W3SnS4Te4 (P3m1)

W3SnS4Te4 was modelled from W3MoS4Te4 (P3m1; itself made from WTe2 by substitution) by replacing Mo by Sn.

How was it computed?
VASP relaxed the cell in r2SCAN+D3(BJ), with PBE PAW potentials (S, Sn_d, Te, W_sv), a 450 eV cutoff, Gaussian smearing of 0.1 eV. A copy was also relaxed with PBE+D3(BJ) (VASP).

Computing times, on virtual CPUs of a shared server
Method | k-points | One run
r2SCAN+D3(BJ) (VASP) | 12×12×2 | not given
r2SCAN+D3(BJ) (GPAW) | 12×12×2 | 6.9 min on 8 CPUs
PBE+D3(BJ) (VASP) | 12×12×2 | not given
One run is the wall time to compute the 12-atom cell from scratch, at fixed geometry with those k-points, plus any analysis of its bands, orbitals and charges, which differs between methods.

A machine-learned potential finds that this structure, once disturbed, distorts and gains at least 16 meV per atom. The density of states is a broadened average over interpolated bands, and can be 20% or more from the value at the Fermi level itself. The orbitals' densities at the program's own Fermi level add up to more than the r2SCAN+D3(BJ) density of states. Two such values in three are over 10% too low, and some by half. The formation energy's elemental references include the S8 molecule.

Where are the atoms?
Trigonal, P3m1 (No. 156), with a = 3.376 Å, c = 27.628 Å
S 1c (2/3, 1/3, 0.4441), 1b (1/3, 2/3, 0.2093), 1c (2/3, 1/3, 0.9170), 1b (1/3, 2/3, 0.6804)
Sn 1c (2/3, 1/3, 0.1509)
Te 1b (1/3, 2/3, 0.0364), 1c (2/3, 1/3, 0.3229), 1b (1/3, 2/3, 0.5592), 1c (2/3, 1/3, 0.7961)
W 1b (1/3, 2/3, 0.3914), 1c (2/3, 1/3, 0.6275), 1b (1/3, 2/3, 0.8648)

What does the calculation predict?
Property | Method and value
Formation energy (eV/atom) | r2SCAN+D3(BJ) gives −0.340, PBE+D3(BJ) gives −0.344
Volume per atom (Å³) | r2SCAN+D3(BJ) gives 22.73, PBE+D3(BJ) gives 21.76
Density of states within 0.4 eV of E_F (states/eV per atom) | r2SCAN+D3(BJ) gives 0.18, PBE+D3(BJ) gives 0.19

It has no band gap in r2SCAN+D3(BJ), and the states at the Fermi level are mainly Te p and S p.